Relaxed structures: BeCdZn2S4

The amount of N in BeCdZn2S4 was varied, by putting it in place of one S atom (site 2 of 8) in cells of 64, 32 and 16 atoms. In each cell the atoms and the lattice relaxed.

BeCdZn2S4 (Cm), relaxed in r2SCAN+D4:
{"group": "Cm", "cell": {"a": 25.157, "b": 3.773, "c": 6.567, "beta": 95.38}, "sites": [["Be", "2a", 0.3735, 0.5, 0.6229], ["Be", "2a", 0.3741, 0, 0.1265], ["Cd", "2a", 0.1284, 0, 0.3879], ["Cd", "2a", 0.4987, 0.5, 0.9972], ["S", "2a", 0.0832, 0.5, 0.5474], ["S", "2a", 0.0976, 0, 0.018], ["S", "2a", 0.222, 0.5, 0.9009], ["S", "2a", 0.2274, 0, 0.4083], ["S", "2a", 0.3489, 0.5, 0.28], ["S", "2a", 0.3501, 0, 0.7846], ["S", "2a", 0.4562, 0.5, 0.6406], ["S", "2a", 0.4568, 0, 0.1667], ["Zn", "2a", 0.1289, 0.5, 0.8695], ["Zn", "2a", 0.2564, 0.5, 0.2444], ["Zn", "2a", 0.2575, 0, 0.7536], ["Zn", "2a", 0.4904, 0, 0.5016]]}

BeCdZn2S4 (Cm), relaxed in HSE06:
{"group": "Cm", "cell": {"a": 25.292, "b": 3.803, "c": 6.616, "beta": 95.28}, "sites": [["Be", "2a", 0.1256, 0.5, 0.8731], ["Be", "2a", 0.1261, 0, 0.377], ["Cd", "2a", 0.0024, 0, 0.0038], ["Cd", "2a", 0.372, 0.5, 0.6151], ["S", "2a", 0.0434, 0.5, 0.834], ["S", "2a", 0.0437, 0, 0.3596], ["S", "2a", 0.1494, 0.5, 0.2153], ["S", "2a", 0.1505, 0, 0.7192], ["S", "2a", 0.273, 0.5, 0.5909], ["S", "2a", 0.2779, 0, 0.0973], ["S", "2a", 0.4035, 0.5, 0.9824], ["S", "2a", 0.416, 0, 0.4539], ["Zn", "2a", 0.0093, 0.5, 0.4991], ["Zn", "2a", 0.2424, 0.5, 0.2459], ["Zn", "2a", 0.2433, 0, 0.7537], ["Zn", "2a", 0.3714, 0, 0.1297]]}

N substituting for S (site 2 of 8) in BeCdZn2S4 (Cm), 3.12% N, relaxed in r2SCAN:
64
Lattice="-0.597 -7.5138 6.5184 0.5972 -7.5139 -6.5185 12.5789 1.8783 -0.0309" pbc="T T T"
Cd 13.139 -5.657 -6.527
Zn 6.677 -5.923 -5.085
S 4.295 -5.664 -5.134
S 1.483 -7.516 -4.186
Be 3.576 -7.516 -4.108
S 10.752 -7.515 -3.699
S 10.813 -3.753 -3.598
Zn 0.48 -9.389 -3.299
Zn 0.544 -5.638 -3.266
S 7.102 -9.373 -2.745
S 7.107 -5.655 -2.746
Cd 9.569 -9.375 -2.561
Cd 9.573 -5.656 -2.556
Cd 9.56 -1.888 -2.536
S 3.976 -11.265 -1.838
S 3.973 -7.509 -1.835
S 3.987 -3.764 -1.835
Zn 6.293 -11.252 -1.628
Zn 6.289 -7.512 -1.619
Zn 6.302 -3.777 -1.626
S 1.186 -13.178 -1.076
S 1.177 -9.391 -1.113
S 1.18 -5.608 -1.075
S 1.193 -1.88 -1.076
Be 3.253 -9.39 -0.851
Be 3.26 -13.187 -0.808
Be 3.256 -5.625 -0.831
Be 3.265 -1.854 -0.808
S 10.066 -13.214 -0.109
S 10.146 -9.399 -0.146
S 10.153 -5.629 -0.142
S 10.068 -1.813 -0.109
Cd 0.045 -11.277 0.019
Cd 0.053 -7.51 0.034
Cd 12.544 -1.855 -0.002
S 6.921 -11.313 0.634
S 6.94 -7.512 0.636
S 6.926 -3.714 0.637
N 6.888 -0.001 0.618
Zn 9.23 -11.286 0.81
Zn 9.256 -7.514 0.831
Zn 9.235 -3.743 0.812
Zn 8.818 0 0.776
S 3.656 -9.396 1.396
S 3.657 -5.628 1.405
S 3.697 -1.854 1.386
Zn 6.079 -1.592 1.434
Zn 5.968 -9.414 1.625
Zn 5.97 -5.611 1.629
S 0.917 -11.28 2.338
S 0.899 -3.744 2.334
Be 3.005 -11.293 2.45
S 0.92 -7.516 2.357
Be 2.992 -3.731 2.45
Be 3.005 -7.515 2.479
S 10.225 -7.515 2.933
S 10.225 -3.759 2.921
Zn -0.039 -9.401 3.255
Zn -0.041 -5.629 3.252
S 6.494 -9.35 3.892
S 6.496 -5.677 3.894
Cd 8.967 -5.624 3.981
S 3.423 -7.517 4.718
Zn 5.749 -7.514 5.248

N substituting for S (site 2 of 8) in BeCdZn2S4 (Cm), 3.12% N, relaxed in PBEsol:
64
Lattice="-0.5908 -7.4612 6.4716 0.5909 -7.4612 -6.4717 12.4853 1.8652 -0.0272" pbc="T T T"
Cd 13.05 -5.619 -6.472
S 4.256 -5.622 -5.096
Zn 6.622 -5.877 -5.049
S 1.473 -7.464 -4.152
Be 3.557 -7.463 -4.07
S 10.663 -7.462 -3.676
S 10.722 -3.727 -3.566
Zn 0.467 -9.324 -3.277
Zn 0.529 -5.597 -3.244
S 7.049 -9.31 -2.729
S 7.055 -5.613 -2.73
Cd 9.497 -9.306 -2.533
Cd 9.502 -5.62 -2.529
Cd 9.489 -1.875 -2.503
S 3.94 -11.188 -1.826
S 3.937 -7.456 -1.824
S 3.951 -3.735 -1.824
Zn 6.247 -11.174 -1.617
Zn 6.244 -7.46 -1.611
Zn 6.257 -3.749 -1.615
S 1.177 -13.086 -1.067
S 1.168 -9.325 -1.105
S 1.171 -5.567 -1.065
S 1.186 -1.867 -1.069
Be 3.243 -13.09 -0.804
Be 3.235 -9.325 -0.84
Be 3.239 -5.587 -0.822
Be 3.249 -1.844 -0.804
S 10.003 -13.126 -0.098
S 10.078 -9.334 -0.14
S 10.085 -5.59 -0.136
S 10.004 -1.796 -0.098
Cd 0.05 -11.199 0.021
Cd 0.058 -7.457 0.036
Cd 12.46 -1.84 0.006
S 6.865 -11.236 0.63
S 6.885 -7.46 0.629
S 6.87 -3.686 0.632
N 6.833 -0.001 0.613
Zn 9.159 -11.207 0.805
Zn 9.184 -7.461 0.828
Zn 9.164 -3.716 0.808
Zn 8.751 0 0.772
S 3.621 -9.33 1.384
S 3.623 -5.589 1.393
S 3.664 -1.843 1.377
Zn 6.031 -1.585 1.424
Zn 5.924 -9.348 1.611
Zn 5.926 -5.572 1.615
S 0.912 -11.201 2.323
S 0.914 -7.463 2.34
S 0.895 -3.718 2.321
Be 2.993 -11.214 2.433
Be 2.981 -3.705 2.433
Be 2.992 -7.462 2.463
S 10.14 -7.462 2.919
S 10.14 -3.732 2.906
Zn -0.048 -9.335 3.229
Zn -0.05 -5.59 3.227
S 6.448 -9.28 3.862
S 6.45 -5.641 3.865
Cd 8.903 -5.584 3.967
S 3.395 -7.464 4.679
Zn 5.707 -7.461 5.205

N substituting for S (site 2 of 8) in BeCdZn2S4 (Cm), 3.12% N, relaxed in r2SCAN+D4:
64
Lattice="-0.5958 -7.4815 6.4897 0.5955 -7.4816 -6.4899 12.5426 1.8707 -0.0314" pbc="T T T"
Cd 13.096 -5.633 -6.501
Zn 6.655 -5.896 -5.062
S 4.283 -5.638 -5.11
S 1.483 -7.484 -4.169
Be 3.569 -7.484 -4.086
S 10.725 -7.482 -3.686
S 10.787 -3.736 -3.583
Zn 0.48 -9.349 -3.285
Zn 0.545 -5.613 -3.252
S 7.079 -9.334 -2.733
S 7.085 -5.63 -2.734
Cd 9.537 -9.334 -2.556
Cd 9.542 -5.631 -2.551
Cd 9.528 -1.879 -2.531
S 3.964 -11.217 -1.829
S 3.961 -7.477 -1.827
S 3.975 -3.747 -1.826
Zn 6.273 -11.204 -1.618
Zn 6.27 -7.48 -1.61
Zn 6.283 -3.76 -1.616
S 1.185 -13.121 -1.07
S 1.174 -9.351 -1.107
S 1.178 -5.583 -1.068
S 1.192 -1.872 -1.07
Be 3.253 -13.128 -0.805
Be 3.245 -9.35 -0.845
Be 3.249 -5.601 -0.825
Be 3.258 -1.848 -0.804
S 10.034 -13.159 -0.111
S 10.113 -9.359 -0.149
S 10.12 -5.605 -0.144
S 10.036 -1.804 -0.111
Cd 0.038 -11.229 0.018
Cd 0.046 -7.477 0.033
Cd 12.501 -1.846 -0.004
S 6.9 -11.265 0.635
S 6.92 -7.48 0.635
S 6.905 -3.698 0.638
N 6.867 -0.001 0.618
Zn 9.201 -11.237 0.807
Zn 9.227 -7.481 0.828
Zn 9.207 -3.726 0.809
Zn 8.791 0 0.774
S 3.644 -9.356 1.389
S 3.646 -5.604 1.398
S 3.687 -1.847 1.381
Zn 6.059 -1.587 1.428
Zn 5.949 -9.373 1.617
Zn 5.95 -5.587 1.622
S 0.918 -11.231 2.327
S 0.921 -7.484 2.345
S 0.9 -3.728 2.322
Be 3.001 -11.245 2.438
Be 2.988 -3.714 2.438
Be 3 -7.483 2.469
S 10.201 -7.482 2.92
S 10.2 -3.743 2.907
Zn -0.037 -9.361 3.24
Zn -0.038 -5.604 3.237
S 6.472 -9.308 3.875
S 6.475 -5.654 3.878
Cd 8.937 -5.599 3.958
S 3.414 -7.485 4.696
Zn 5.731 -7.482 5.226

N substituting for S (site 2 of 8) in BeCdZn2S4 (Cm), 3.12% N, relaxed in HSE06:
64
Lattice="-0.5953 -7.5365 6.5434 0.595 -7.5365 -6.5434 12.6086 1.8844 -0.0246" pbc="T T T"
Cd 13.191 -5.674 -6.54
S 4.288 -5.682 -5.153
Zn 6.688 -5.945 -5.104
S 1.486 -7.539 -4.2
Be 3.574 -7.539 -4.125
S 10.761 -7.537 -3.704
S 10.821 -3.764 -3.6
Zn 0.472 -9.417 -3.306
Zn 0.537 -5.654 -3.274
S 7.127 -9.401 -2.754
S 7.132 -5.672 -2.755
Cd 9.594 -9.401 -2.552
Cd 9.598 -5.674 -2.548
Cd 9.587 -1.892 -2.523
S 3.97 -11.298 -1.848
S 3.966 -7.532 -1.843
S 3.98 -3.775 -1.844
Zn 6.299 -11.286 -1.638
Zn 6.296 -7.535 -1.629
Zn 6.309 -3.788 -1.636
S 1.194 -13.218 -1.075
S 1.186 -9.419 -1.111
S 1.189 -5.625 -1.073
S 1.201 -1.885 -1.076
Be 3.257 -9.418 -0.855
Be 3.263 -13.229 -0.81
Be 3.259 -5.642 -0.834
Be 3.268 -1.857 -0.809
S 10.116 -13.254 -0.103
S 10.196 -9.427 -0.143
S 10.202 -5.646 -0.139
S 10.12 -1.818 -0.102
Cd 0.068 -11.311 0.024
Cd 0.075 -7.533 0.038
Cd 12.599 -1.859 0.01
S 6.935 -11.347 0.632
S 6.954 -7.535 0.635
S 6.941 -3.725 0.634
N 6.9 -0.001 0.614
Zn 9.253 -11.318 0.812
Zn 9.28 -7.536 0.833
Zn 9.259 -3.754 0.814
Zn 8.834 0 0.769
S 3.651 -9.425 1.404
S 3.653 -5.644 1.412
S 3.692 -1.858 1.392
Zn 6.093 -1.593 1.441
Zn 5.978 -9.443 1.633
Zn 5.98 -5.627 1.637
S 0.922 -11.314 2.348
S 0.904 -3.755 2.345
S 0.925 -7.538 2.365
Be 3.005 -11.327 2.46
Be 3.005 -7.538 2.49
Be 2.992 -3.742 2.46
S 10.235 -3.769 2.944
S 10.236 -7.537 2.955
Zn -0.044 -9.429 3.271
Zn -0.046 -5.646 3.269
S 6.521 -9.379 3.905
S 6.523 -5.693 3.908
Cd 8.995 -5.641 4.018
S 3.419 -7.54 4.734
Zn 5.762 -7.537 5.267

N substituting for S (site 2 of 8) in BeCdZn2S4 (Cm), 6.25% N, relaxed in r2SCAN:
32
Lattice="-0.0027 7.4408 -0.0096 0.5962 3.7285 -6.4864 -12.5407 -1.8557 0.0377" pbc="T T T"
Cd 0.555 3.71 -6.461
Cd 0.575 7.464 -6.451
S -5.048 5.59 -5.802
N -5.075 9.31 -5.842
Zn -2.753 5.593 -5.653
Zn -3.149 9.308 -5.689
S -8.25 3.709 -5.071
S -8.239 7.47 -5.072
Zn -5.881 3.471 -5
Zn -5.875 7.712 -5.002
S -11.043 1.859 -4.132
S -10.995 5.597 -4.127
Be -8.955 1.864 -4.029
Be -8.89 5.593 -4.01
S -1.806 1.863 -3.645
S -1.741 5.589 -3.555
Zn -11.981 3.737 -3.223
Zn -12.045 7.442 -3.239
S -5.471 3.754 -2.652
S -5.475 7.416 -2.657
Cd -3.013 3.708 -2.509
Cd -3.021 7.465 -2.516
S -8.569 1.862 -1.788
S -8.524 5.589 -1.767
Zn -6.249 1.865 -1.562
Zn -6.202 5.588 -1.263
S -11.383 0 -1.042
S -11.339 3.726 -1.041
Be -9.291 -0.011 -0.779
Be -9.267 3.738 -0.777
S -2.506 -0.057 -0.086
S -2.491 3.779 -0.089

N substituting for S (site 2 of 8) in BeCdZn2S4 (Cm), 6.25% N, relaxed in PBEsol:
32
Lattice="-0.0016 7.3869 -0.0077 0.5915 3.7 -6.4373 -12.4503 -1.844 0.0351" pbc="T T T"
Cd 0.56 3.682 -6.409
Cd 0.58 7.41 -6.398
S -5.016 5.547 -5.756
N -5.041 9.241 -5.801
Zn -2.735 5.551 -5.61
Zn -3.126 9.239 -5.646
Zn -5.84 3.446 -4.965
S -8.196 3.681 -5.034
S -8.185 7.412 -5.034
Zn -5.834 7.65 -4.967
S -10.961 1.844 -4.1
S -10.913 5.554 -4.096
Be -8.881 1.849 -3.995
Be -8.816 5.55 -3.979
S -1.802 1.848 -3.624
S -1.738 5.547 -3.522
Zn -11.906 3.708 -3.204
Zn -11.968 7.385 -3.22
S -5.432 3.73 -2.636
S -5.436 7.356 -2.641
Cd -2.993 3.676 -2.48
Cd -3 7.413 -2.486
S -8.512 1.847 -1.779
S -8.467 5.547 -1.759
Zn -6.2 1.85 -1.553
Zn -6.157 5.546 -1.259
S -11.302 -0.001 -1.038
S -11.254 3.698 -1.036
Be -9.219 -0.011 -0.775
Be -9.192 3.709 -0.773
S -2.476 -0.06 -0.08
S -2.461 3.756 -0.082

N substituting for S (site 2 of 8) in BeCdZn2S4 (Cm), 6.25% N, relaxed in r2SCAN+D4:
32
Lattice="-0.0051 7.4067 -0.0171 0.5944 3.7178 -6.4622 -12.5041 -1.8431 0.0416" pbc="T T T"
Cd 0.546 3.699 -6.438
Cd 0.566 7.436 -6.431
S -5.035 5.572 -5.777
N -5.064 9.275 -5.823
Zn -3.143 9.272 -5.672
Zn -2.748 5.575 -5.633
S -8.226 3.701 -5.051
S -8.216 7.443 -5.056
Zn -5.867 3.465 -4.98
Zn -5.861 7.684 -4.985
S -11.007 1.857 -4.116
S -10.96 5.579 -4.115
Be -8.925 1.862 -4.01
Be -8.86 5.575 -3.996
S -1.796 1.858 -3.634
S -1.731 5.568 -3.545
Zn -11.944 3.727 -3.211
Zn -12.01 7.415 -3.231
S -5.465 7.384 -2.652
S -5.459 3.743 -2.643
Cd -3.009 3.696 -2.508
Cd -3.019 7.436 -2.518
S -8.545 1.858 -1.78
S -8.501 5.568 -1.763
Zn -6.232 1.862 -1.553
Zn -6.186 5.568 -1.261
S -11.349 0.002 -1.034
S -11.305 3.712 -1.037
Be -9.262 -0.007 -0.772
Be -9.239 3.725 -0.774
S -2.502 -0.057 -0.089
S -2.487 3.764 -0.095

N substituting for S (site 2 of 8) in BeCdZn2S4 (Cm), 6.25% N, relaxed in HSE06:
32
Lattice="0.002 7.4762 0.0029 0.5947 3.7357 -6.4883 -12.575 -1.8724 0.0241" pbc="T T T"
Cd 0.581 3.719 -6.46
Cd -11.973 5.617 -6.421
S -5.063 5.603 -5.808
N -5.093 9.341 -5.845
Zn -2.76 5.608 -5.665
Zn -3.164 9.34 -5.696
S -8.288 3.713 -5.078
S -8.275 7.492 -5.073
Zn -5.902 3.468 -5.011
Zn -5.895 7.736 -5.009
S -11.071 1.857 -4.14
S -11.023 5.612 -4.131
Be -8.987 1.86 -4.04
Be -8.922 5.607 -4.014
S -1.829 1.865 -3.643
S -1.757 5.61 -3.546
Zn -12.015 3.742 -3.229
Zn -12.077 7.465 -3.24
S -5.474 3.764 -2.654
S -5.475 7.443 -2.653
Cd -3.015 3.72 -2.497
Cd -3.021 7.493 -2.497
S -8.607 1.862 -1.798
S -8.561 5.607 -1.77
Zn -6.276 1.865 -1.574
Zn -6.225 5.605 -1.267
S -11.409 -0.006 -1.047
S -11.363 3.738 -1.038
Be -9.321 -0.019 -0.788
Be -9.295 3.75 -0.78
S -2.484 -0.06 -0.085
S -2.469 3.8 -0.082

N substituting for S (site 2 of 8) in BeCdZn2S4 (Cm), 12.5% N, relaxed in r2SCAN:
16
Lattice="0 3.6582 0 -0.5622 0 6.4145 12.4314 -1.8291 0.0229" pbc="T T T"
Cd 12.333 1.829 0.082
N 6.803 0 0.646
Zn 8.725 0 0.856
Zn 6.169 1.829 1.311
S 3.743 1.829 1.352
S 0.973 0 2.288
Be 3.084 0 2.394
S 10.091 0 2.848
Zn -0.044 1.829 3.194
S 6.417 1.829 3.784
Cd 8.853 1.829 3.974
S 3.415 0 4.63
Zn 5.728 0 5.15
S 0.591 1.829 5.369
Be 2.686 1.829 5.618
S 9.313 1.829 6.389

N substituting for S (site 2 of 8) in BeCdZn2S4 (Cm), 12.5% N, relaxed in PBEsol:
16
Lattice="0 3.6286 0 -0.5616 0 6.3644 12.3568 -1.8143 0.0174" pbc="T T T"
Cd 12.269 1.814 0.08
N 6.756 0 0.64
Zn 8.666 0 0.836
S 3.715 1.814 1.343
Zn 6.129 1.814 1.299
S 0.972 0 2.275
Be 3.073 0 2.38
S 10.019 0 2.814
Zn -0.061 1.814 3.164
S 6.373 1.814 3.744
Cd 8.793 1.814 3.944
S 3.39 0 4.59
Zn 5.696 0 5.104
S 0.589 1.814 5.326
Be 2.675 1.814 5.576
S 9.27 1.814 6.338

N substituting for S (site 2 of 8) in BeCdZn2S4 (Cm), 12.5% N, relaxed in r2SCAN+D4:
16
Lattice="0 3.6431 0 -0.5574 0 6.3835 12.3955 -1.8216 0.029" pbc="T T T"
Cd 12.288 1.822 0.09
N 6.781 0 0.649
Zn 8.697 0 0.859
S 3.735 1.822 1.347
Zn 6.151 1.822 1.309
S 0.979 0 2.277
Be 3.082 0 2.386
S 10.07 0 2.837
Zn -0.038 1.822 3.18
S 6.397 1.822 3.765
Cd 8.826 1.822 3.952
S 3.407 0 4.609
Zn 5.713 0 5.127
S 0.594 1.822 5.349
Be 2.682 1.822 5.595
S 9.284 1.822 6.36

N substituting for S (site 2 of 8) in BeCdZn2S4 (Cm), 12.5% N, relaxed in HSE06:
16
Lattice="0 3.6556 0 -0.5723 0 6.4518 12.4744 -1.8278 0.0072" pbc="T T T"
Cd 12.399 1.828 0.079
N 6.823 0 0.637
Zn 8.754 0 0.812
Zn 6.183 1.828 1.316
S 3.734 1.828 1.366
S 0.976 0 2.305
Be 3.083 0 2.41
S 10.111 0 2.84
Zn -0.06 1.828 3.222
S 6.441 1.828 3.798
Cd 8.885 1.828 3.982
S 3.406 0 4.657
Zn 5.737 0 5.18
S 0.596 1.828 5.404
Be 2.689 1.828 5.655
S 9.367 1.828 6.393
